Relaxed structures: Ti2In3

In Ti2In3, every Ti atom was replaced by Mn or Ta. Each began in the structure of Ti2In3, and the atoms and the lattice relaxed within its symmetry.

Ti2In3 (P4/m), relaxed in PBEsol (our DFT code):
{"group": "P4/m", "cell": {"a": 6.723, "c": 4.257}, "sites": [["In", "1a", 0, 0, 0], ["In", "1d", 0.5, 0.5, 0.5], ["In", "4k", 0.106, 0.6841, 0.5], ["Ti", "4j", 0.2004, 0.3819, 0]]}

Ti2In3 (P4/m), relaxed in LDA (Quantum ESPRESSO):
{"group": "P4/m", "cell": {"a": 6.648, "c": 4.2}, "sites": [["In", "1a", 0, 0, 0], ["In", "1d", 0.5, 0.5, 0.5], ["In", "4k", 0.1061, 0.6839, 0.5], ["Ti", "4j", 0.2002, 0.3816, 0]]}

Ti2In3 (P4/m), relaxed in HSE06 (our DFT code):
{"group": "P4/m", "cell": {"a": 6.732, "c": 4.337}, "sites": [["In", "1a", 0, 0, 0], ["In", "1d", 0.5, 0.5, 0.5], ["In", "4k", 0.1058, 0.6848, 0.5], ["Ti", "4j", 0.2023, 0.3835, 0]]}

Ti2In3 (P4/m), relaxed in HISS (our DFT code):
{"group": "P4/m", "cell": {"a": 6.685, "c": 4.353}, "sites": [["In", "1a", 0, 0, 0], ["In", "1d", 0.5, 0.5, 0.5], ["In", "4k", 0.1052, 0.6857, 0.5], ["Ti", "4j", 0.2034, 0.3848, 0]]}

Mn2In3 (P4/m), spin-polarized, not the ground state, relaxed in PBEsol (our DFT code):
{"group": "P4/m", "cell": {"a": 6.695, "c": 3.99}, "sites": [["In", "1a", 0, 0, 0], ["In", "1d", 0.5, 0.5, 0.5], ["In", "4k", 0.109, 0.6824, 0.5], ["Mn", "4j", 0.2017, 0.3882, 0]]}

Mn2In3 (P4/m), spin-polarized, not the ground state, relaxed in HISS (our DFT code):
{"group": "P4/m", "cell": {"a": 7.008, "c": 4.382}, "sites": [["In", "1a", 0, 0, 0], ["In", "1d", 0.5, 0.5, 0.5], ["In", "4k", 0.1062, 0.6882, 0.5], ["Mn", "4j", 0.2017, 0.3945, 0]]}

Ta2In3 (P4/m), relaxed in r2SCAN (our DFT code):
{"group": "P4/m", "cell": {"a": 6.615, "c": 4.547}, "sites": [["In", "1a", 0, 0, 0], ["In", "1d", 0.5, 0.5, 0.5], ["In", "4k", 0.1028, 0.6881, 0.5], ["Ta", "4j", 0.2063, 0.3893, 0]]}

Ta2In3 (P4/m), relaxed in LDA (Quantum ESPRESSO):
{"group": "P4/m", "cell": {"a": 6.514, "c": 4.461}, "sites": [["In", "1a", 0, 0, 0], ["In", "1d", 0.5, 0.5, 0.5], ["In", "4k", 0.1026, 0.6886, 0.5], ["Ta", "4j", 0.2051, 0.3896, 0]]}

Ta2In3 (P4/m), relaxed in HSE06 (our DFT code):
{"group": "P4/m", "cell": {"a": 6.608, "c": 4.553}, "sites": [["In", "1a", 0, 0, 0], ["In", "1d", 0.5, 0.5, 0.5], ["In", "4k", 0.1027, 0.6881, 0.5], ["Ta", "4j", 0.2066, 0.3894, 0]]}

Ta2In3 (P4/m), relaxed in HISS (our DFT code):
{"group": "P4/m", "cell": {"a": 6.579, "c": 4.542}, "sites": [["In", "1a", 0, 0, 0], ["In", "1d", 0.5, 0.5, 0.5], ["In", "4k", 0.1029, 0.688, 0.5], ["Ta", "4j", 0.2056, 0.3888, 0]]}

Mn2In3 (P4/m), held on the lattice of Ti2In3, spin-polarized, relaxed in r2SCAN (our DFT code):
{"group": "P4/m", "cell": {"a": 6.764, "c": 4.313}, "sites": [["In", "1a", 0, 0, 0], ["In", "1d", 0.5, 0.5, 0.5], ["In", "4k", 0.1066, 0.6879, 0.5], ["Mn", "4j", 0.2023, 0.3929, 0]]}

Mn2In3 (P4/m), held on the lattice of Ti2In3, spin-polarized, relaxed in PBEsol (our DFT code):
{"group": "P4/m", "cell": {"a": 6.722, "c": 4.258}, "sites": [["In", "1a", 0, 0, 0], ["In", "1d", 0.5, 0.5, 0.5], ["In", "4k", 0.1086, 0.6852, 0.5], ["Mn", "4j", 0.204, 0.3931, 0]]}

Mn2In3 (P4/m), held on the lattice of Ti2In3, spin-polarized, relaxed in HISS (our DFT code):
{"group": "P4/m", "cell": {"a": 6.683, "c": 4.357}, "sites": [["In", "1a", 0, 0, 0], ["In", "1d", 0.5, 0.5, 0.5], ["In", "4k", 0.1052, 0.69, 0.5], ["Mn", "4j", 0.2015, 0.3945, 0]]}
